Tetragonal MoRu5CoAl5 from first principles

This crystal was built from NbRu5NiAl5 (I-4m2; itself made from RuAl by substitution) by replacing Ni by Co, then replacing Nb by Mo.

How was it computed?
r2SCAN: meta-GGA DFT (our DFT code), gave the structure
HSE06: hybrid DFT (our DFT code), at the r2SCAN geometry
PBEsol: plane-wave DFT (our DFT code), relaxed for itself
PET-OMat-S: machine-learned potential, relaxed for itself

Computing times, on virtual CPUs of a shared AMD EPYC server
Method | k-points | One run
r2SCAN (our DFT code) | 7×7×7 | 2 min on 1 CPU
r2SCAN (VASP) | 7×7×7 | not given
PBEsol (our DFT code) | 7×7×7 | 61 s on 1 CPU
OFR2 (VASP) | 7×7×7 | not given
rSCAN (VASP) | 7×7×7 | not given
HSE06 (our DFT code) | 7×7×7 | 3.9 min on 8 CPUs
PET-OMat-S | n/a | under 1 s on 1 CPU
One run is the wall time to compute the 12-atom cell from scratch, at fixed geometry with those k-points, plus any analysis of its bands, orbitals and charges, which differs between methods.

The properties listed below are for a state with no moment on Co. HSE06 tends to make a metal's bands too wide and its moments too large, so a GGA is often nearer to measurement. The density of states is a broadened average over interpolated bands, and can be 20% or more from the value at the Fermi level itself.

What does the calculation predict?
Property | Method and value
Formation energy (eV/atom) | r2SCAN gives −0.629, PBEsol gives −0.566, PET-OMat-S gives −0.572
Volume per atom (Å³) | r2SCAN gives 13.24, PBEsol gives 13.13, PET-OMat-S gives 13.50
Bulk modulus (GPa) | PET-OMat-S gives 210
Density of states within 0.4 eV of E_F (states/eV per atom) | r2SCAN gives 0.42, HSE06 gives 0.27, PBEsol gives 0.51
Highest phonon at Γ (cm⁻¹) | PBEsol gives 385, PET-OMat-S gives 371

It has no band gap in r2SCAN. It has none in HSE06 either.

What is known of its stability?
At 0 K, PBEsol finds no imaginary vibration at the zone centre.

Where are the atoms?
The crystal is tetragonal, I-4m2 (No. 119), with a = 4.213 Å, c = 17.905 Å. Its sites are Al 2a (0, 0, 0), 4e (0, 0, 0.3291), 4e (0, 0, 0.1692); Co 2c (0, 1/2, 1/4); Mo 2b (0, 0, 1/2); Ru 4f (1/2, 0, 0.0845), 4f (0, 1/2, 0.0862), 2d (1/2, 0, 1/4).